Relaxed structures: BP

In BP, a fraction x of the P atoms was replaced by As. Every composition used one cell of 8 atoms with 4 of these sites, and the atoms and the lattice relaxed.

BP (F-43m), relaxed in MS1 (VASP):
{"group": "F-43m", "cell": {"a": 4.535}, "sites": [["B", "4a", 0, 0, 0], ["P", "4c", 0.25, 0.25, 0.25]]}

B4AsP3 (P-43m), relaxed in LDA (GPAW):
{"group": "P-43m", "cell": {"a": 4.552}, "sites": [["As", "1b", 0.5, 0.5, 0.5], ["B", "4e", 0.2436, 0.2436, 0.2436], ["P", "3d", 0, 0, 0.5]]}

B4AsP3 (P-43m), relaxed in MS1 (VASP):
{"group": "P-43m", "cell": {"a": 4.598}, "sites": [["As", "1b", 0.5, 0.5, 0.5], ["B", "4e", 0.2434, 0.2434, 0.2434], ["P", "3d", 0, 0, 0.5]]}

B2AsP (P-4m2), relaxed in MS1 (VASP):
{"group": "P-4m2", "cell": {"a": 3.294, "c": 4.669}, "sites": [["As", "1d", 0, 0, 0.5], ["B", "2g", 0, 0.5, 0.2364], ["P", "1b", 0.5, 0.5, 0]]}

B4As3P (P-43m), relaxed in MS1 (VASP):
{"group": "P-43m", "cell": {"a": 4.728}, "sites": [["As", "3c", 0, 0.5, 0.5], ["B", "4e", 0.243, 0.243, 0.757], ["P", "1a", 0, 0, 0]]}

BAs (F-43m), relaxed in MS1 (VASP):
{"group": "F-43m", "cell": {"a": 4.795}, "sites": [["As", "4c", 0.25, 0.25, 0.25], ["B", "4a", 0, 0, 0]]}
